Trigonal ScNbCo2Sn2 from first principles

This crystal was derived from ScNbCo2Sb2 (R3m; itself made from TiNiSb by substitution) by replacing Sb by Sn.

LDA: plane-wave DFT (VASP), gave the structure
PET-OMat-S: machine-learned potential, relaxed for itself
rSCAN: meta-GGA DFT (VASP), at the LDA geometry

Computing times, on virtual CPUs of a shared server
Method | k-points | One run
LDA (VASP) | 11×11×11 | 2.7 min on 6 CPUs
rSCAN (VASP) | 11×11×11 | 22 min on 4 CPUs
PET-OMat-S | n/a | under 1 s on 1 CPU
One run is the wall time to compute the 6-atom cell from scratch, at fixed geometry with those k-points, plus any analysis of its bands, orbitals and charges, which differs between methods.

The density of states is a broadened average over interpolated bands, and can be 20% or more from the value at the Fermi level itself. The properties listed below are for a state with no moment on Co.

The crystal is trigonal (R3m). Its primitive cell in extended XYZ format, in Å:
6
Lattice="-4.1512 0 0 2.0756 3.595 0 2.0756 -1.1983 -6.9983" pbc="T T T"
Sc -2.076 1.198 -0.941
Co 0 2.397 -6.927
Co 2.076 1.198 -3.596
Nb 0 2.397 -4.323
Sn 0 0 -2.626
Sn 2.076 1.198 -6.081

Property | LDA | PET-OMat-S | rSCAN
Formation energy (eV/atom) | −0.432 | −0.336 | n/a
Volume per atom (Å³) | 17.41 | 18.62 | n/a
Bulk modulus (GPa) | n/a | 113 | n/a
Density of states at E_F (states/eV per atom) | 1.14 | n/a | 1.04

It has no band gap in LDA.

At 0 K, PET-OMat-S finds no imaginary vibration in a supercell of 24 atoms.